Relaxed structures: TiTaO4

In TiTaO4, every Ti atom was replaced by Sc, Y or Lu. Each began in the structure of TiTaO4, and the atoms and the lattice relaxed within its symmetry.

ScTaO4 (P2/c), relaxed in r2SCAN (VASP):
{"group": "P2/c", "cell": {"a": 4.816, "b": 5.703, "c": 5.125, "beta": 91.43}, "sites": [["O", "4g", 0.2358, 0.1158, 0.5947], ["O", "4g", 0.2825, 0.3934, 0.0647], ["Sc", "2e", 0, 0.1766, 0.25], ["Ta", "2f", 0.5, 0.3228, 0.75]]}

YTaO4 (P2/c), relaxed in r2SCAN (VASP):
{"group": "P2/c", "cell": {"a": 5.121, "b": 5.466, "c": 5.311, "beta": 96.45}, "sites": [["O", "4g", 0.2508, 0.0837, 0.5991], ["O", "4g", 0.2683, 0.4364, 0.9936], ["Ta", "2f", 0.5, 0.3054, 0.75], ["Y", "2e", 0, 0.2335, 0.25]]}

LuTaO4 (P2/c), relaxed in r2SCAN (VASP):
{"group": "P2/c", "cell": {"a": 5.07, "b": 5.421, "c": 5.251, "beta": 96.14}, "sites": [["Lu", "2e", 0, 0.2319, 0.25], ["O", "4g", 0.2478, 0.0813, 0.5955], ["O", "4g", 0.2664, 0.4346, 0.9969], ["Ta", "2f", 0.5, 0.3029, 0.75]]}

YTaO4 (P2/c), held on the lattice of TiTaO4, relaxed in r2SCAN (VASP):
{"group": "P2/c", "cell": {"a": 4.709, "b": 5.659, "c": 5.06, "beta": 91.07}, "sites": [["O", "4g", 0.2541, 0.4209, 0.9248], ["O", "4g", 0.2552, 0.0507, 0.5211], ["Ta", "2f", 0.5, 0.2184, 0.75], ["Y", "2e", 0, 0.2662, 0.25]]}

YTaO4 (P2/c), held on the lattice of TiTaO4, relaxed in PBEsol (VASP):
{"group": "P2/c", "cell": {"a": 4.67, "b": 5.64, "c": 5.032, "beta": 91.43}, "sites": [["O", "4g", 0.2535, 0.4239, 0.9285], ["O", "4g", 0.254, 0.0473, 0.5238], ["Ta", "2f", 0.5, 0.2212, 0.75], ["Y", "2e", 0, 0.2649, 0.25]]}
